Relaxed structures: MoC

In MoC, every Mo atom was replaced by Cr or W. Each began in the structure of MoC, and the atoms and the lattice relaxed within its symmetry.

CrC (P-6m2), held on the lattice of MoC, spin-polarized, relaxed in PBEsol (GPAW):
{"group": "P-6m2", "cell": {"a": 2.89, "c": 2.807}, "sites": [["C", "1f", "2/3", "1/3", 0.5], ["Cr", "1a", 0, 0, 0]]}
